Relaxed structures: Ti2CS

One point defect at a time was put into Ti2CS: Ti vacancy; C interstitial. The perfect cell has 32 atoms. Its lattice was held, and the atoms relaxed.

A neutral Ti vacancy in Ti2CS (P63/mmc), 32-atom cell, relaxed in r2SCAN (VASP):
{"group": "P3m1", "cell": {"a": 6.41, "c": 11.236}, "sites": [["C", "1b", "1/3", "2/3", 0.4964], ["C", "1b", "1/3", "2/3", 0.9987], ["C", "3d", 0.3336, 0.1668, 0.001], ["C", "3d", 0.3488, 0.1744, 0.5039], ["S", "1a", 0, 0, 0.7487], ["S", "1c", "2/3", "1/3", 0.2509], ["S", "3d", 0.0024, 0.5012, 0.7508], ["S", "3d", 0.1653, 0.3306, 0.2472], ["Ti", "1a", 0, 0, 0.1032], ["Ti", "1c", "2/3", "1/3", 0.6036], ["Ti", "1c", "2/3", "1/3", 0.9018], ["Ti", "3d", 0.0052, 0.5026, 0.1013], ["Ti", "3d", 0.1619, 0.3239, 0.5935], ["Ti", "3d", 0.1658, 0.3315, 0.9005], ["Ti", "3d", 0.5016, 0.0033, 0.4006]]}

A neutral Ti vacancy in Ti2CS (P63/mmc), 32-atom cell, relaxed in PBEsol (Quantum ESPRESSO):
{"group": "P3m1", "cell": {"a": 6.329, "c": 11.145}, "sites": [["C", "1b", "1/3", "2/3", 0.4967], ["C", "1b", "1/3", "2/3", 0.9989], ["C", "3d", 0.3337, 0.1668, 0.0012], ["C", "3d", 0.3461, 0.1731, 0.5027], ["S", "1a", 0, 0, 0.7489], ["S", "1c", "2/3", "1/3", 0.2509], ["S", "3d", 0.0021, 0.5011, 0.7504], ["S", "3d", 0.1645, 0.329, 0.2482], ["Ti", "1a", 0, 0, 0.1029], ["Ti", "1c", "2/3", "1/3", 0.6032], ["Ti", "1c", "2/3", "1/3", 0.9011], ["Ti", "3d", 0.0047, 0.5024, 0.1018], ["Ti", "3d", 0.1624, 0.3249, 0.5947], ["Ti", "3d", 0.1659, 0.3318, 0.9], ["Ti", "3d", 0.5014, 0.0028, 0.4]]}

A neutral C interstitial in Ti2CS (P63/mmc), 32-atom cell, relaxed in r2SCAN (VASP):
{"group": "C2/m", "cell": {"a": 11.103, "b": 6.41, "c": 11.236, "beta": 90.0}, "sites": [["C", "2a", 0, 0, 0], ["C", "2b", 0, 0.5, 0], ["C", "2d", 0, 0.5, 0.5], ["C", "4e", 0.25, 0.25, 0], ["C", "4f", 0.25, 0.25, 0.5], ["C", "4i", 0.042, 0, 0.4587], ["S", "4i", 0.1544, 0.5, 0.7562], ["S", "4i", 0.1644, 0, 0.7501], ["S", "8j", 0.0882, 0.2519, 0.2463], ["Ti", "4i", 0.1667, 0.5, 0.3984], ["Ti", "4i", 0.1675, 0.5, 0.0983], ["Ti", "4i", 0.1686, 0, 0.099], ["Ti", "4i", 0.1947, 0, 0.3898], ["Ti", "8j", 0.081, 0.2475, 0.9018], ["Ti", "8j", 0.0814, 0.2468, 0.5965]]}

A neutral C interstitial in Ti2CS (P63/mmc), 32-atom cell, relaxed in PBEsol (Quantum ESPRESSO):
{"group": "C2/m", "cell": {"a": 10.962, "b": 6.329, "c": 11.145, "beta": 90.0}, "sites": [["C", "2a", 0, 0, 0], ["C", "2b", 0, 0.5, 0], ["C", "2d", 0, 0.5, 0.5], ["C", "4e", 0.25, 0.25, 0], ["C", "4f", 0.25, 0.25, 0.5], ["C", "4i", 0.0423, 0, 0.458], ["S", "4i", 0.1534, 0.5, 0.7567], ["S", "4i", 0.1649, 0, 0.7504], ["S", "8j", 0.088, 0.2514, 0.2469], ["Ti", "4i", 0.1668, 0.5, 0.3978], ["Ti", "4i", 0.1675, 0.5, 0.0989], ["Ti", "4i", 0.1688, 0, 0.0998], ["Ti", "4i", 0.1959, 0, 0.3886], ["Ti", "8j", 0.081, 0.2473, 0.9013], ["Ti", "8j", 0.0817, 0.2467, 0.5972]]}
